Relaxed structures: Ba2Au5Ag5

In Ba2Au5Ag5, one Ba atom in 4 (next to 12 Ag and 6 Au) was replaced by Ca or Cs. All runs used one cell of 24 atoms, in which the atoms and the lattice relaxed.

Ca substituting for Ba (next to 12 Ag and 6 Au) in Ba2Au5Ag5 (Pmmm), 1 in 4, relaxed in r2SCAN:
{"group": "Fmmm", "cell": {"a": 9.257, "b": 11.368, "c": 20.039}, "sites": [["Ag", "8e", 0.25, 0.25, 0], ["Ag", "32p", 0.2446, 0.125, 0.3763], ["Au", "8d", 0.25, 0, 0.25], ["Au", "8i", 0, 0, 0.1563], ["Au", "8i", 0, 0, 0.3329], ["Au", "16m", 0, 0.2359, 0.0798], ["Ba", "4b", 0, 0, 0.5], ["Ba", "8c", 0, 0.25, 0.25], ["Ca", "4a", 0, 0, 0]]}

Ca substituting for Ba (next to 12 Ag and 6 Au) in Ba2Au5Ag5 (Pmmm), 1 in 4, relaxed in PBEsol:
{"group": "Fmmm", "cell": {"a": 9.142, "b": 11.261, "c": 19.705}, "sites": [["Ag", "8e", 0.25, 0.25, 0], ["Ag", "32p", 0.2453, 0.1249, 0.3763], ["Au", "8d", 0.25, 0, 0.25], ["Au", "8i", 0, 0, 0.1589], ["Au", "8i", 0, 0, 0.3324], ["Au", "16m", 0, 0.2376, 0.0804], ["Ba", "4b", 0, 0, 0.5], ["Ba", "8c", 0, 0.25, 0.25], ["Ca", "4a", 0, 0, 0]]}

Cs substituting for Ba (next to 12 Ag and 6 Au) in Ba2Au5Ag5 (Pmmm), 1 in 4, relaxed in r2SCAN:
{"group": "Fmmm", "cell": {"a": 9.085, "b": 11.631, "c": 20.61}, "sites": [["Ag", "8e", 0.25, 0.25, 0], ["Ag", "32p", 0.2469, 0.1262, 0.1266], ["Au", "8d", 0.25, 0, 0.25], ["Au", "8i", 0, 0, 0.1696], ["Au", "8i", 0, 0, 0.3352], ["Au", "16m", 0, 0.243, 0.4154], ["Ba", "4b", 0, 0, 0.5], ["Ba", "8c", 0, 0.25, 0.25], ["Cs", "4a", 0, 0, 0]]}

Cs substituting for Ba (next to 12 Ag and 6 Au) in Ba2Au5Ag5 (Pmmm), 1 in 4, relaxed in PBEsol:
{"group": "Fmmm", "cell": {"a": 9.02, "b": 11.486, "c": 20.13}, "sites": [["Ag", "8e", 0.25, 0.25, 0], ["Ag", "32p", 0.2476, 0.1261, 0.1264], ["Au", "8d", 0.25, 0, 0.25], ["Au", "8i", 0, 0, 0.1694], ["Au", "8i", 0, 0, 0.3345], ["Au", "16m", 0, 0.2441, 0.4158], ["Ba", "4b", 0, 0, 0.5], ["Ba", "8c", 0, 0.25, 0.25], ["Cs", "4a", 0, 0, 0]]}
